Orthorhombic TaCr2B4 from first principles

This crystal was derived from VCr2B4 (Immm) by replacing V by Ta.

The geometry is from r2SCAN (VASP, 520 eV cutoff) under symmetry constraints. Values from PBEsol (VASP) and the machine-learned potential MACE-MPA-0 follow a separate relaxation.

Computing times, on virtual CPUs of a shared Intel Xeon server
Method | k-points | One run
r2SCAN (VASP) | 13×13×13 | not given
r2SCAN (GPAW) | 13×13×13 | 16 min on 8 CPUs
PBEsol (VASP) | 13×13×13 | not given
SCAN (VASP) | 13×13×13 | not given
MN12-L (VASP) | 13×13×13 | not given
RPA@PBEsol (VASP) | n/a | not given
MACE-MPA-0 | n/a | under 1 s on 1 CPU
One run is the wall time to compute the 7-atom cell from scratch, at fixed geometry with those k-points, plus any analysis of its bands, orbitals and charges, which differs between methods. The RPA's time for a cell covers about twenty starts of its program, on the primitive cell and several k-meshes, which count as one run.

The properties listed below are for a state with no moment on Cr. The density of states is a broadened average over interpolated bands, and can be 20% or more from the value at the Fermi level itself.

Orthorhombic, Immm (No. 71), with a = 3.006 Å, b = 3.094 Å, c = 13.119 Å
B 4i (0, 0, 0.4285), 4j (0, 1/2, 0.1445)
Ta 2a (0, 0, 0)
Cr 4j (1/2, 0, 0.1874)

Method | Formation energy (eV/atom) | Volume per atom (Å³) | Bulk modulus (GPa) | Density of states at E_F (states/eV per atom)
r2SCAN | −0.477 | 8.71 | n/a | 0.65
PBEsol | −0.604 | 8.62 | n/a | 0.68
MACE-MPA-0 | −0.566 | 8.77 | 289 | n/a

It has no band gap in r2SCAN, and the states at the Fermi level are mainly Cr d.

At 0 K, MACE-MPA-0 finds no imaginary vibration in a supercell of 28 atoms. The RPA's numerical error is about 5 meV per atom in a crystal with a clear gap and 15 in one without (40 in a magnetic metal), or at times three times that, so it doesn't resolve smaller differences. Its formation energies count from magnetic elements whose own energies can be 0.1 to 0.2 eV per atom off. In RPA@PBEsol (VASP), at the r2SCAN geometry and so with some strain energy, this crystal's formation energy from the elements is −0.560 eV/atom.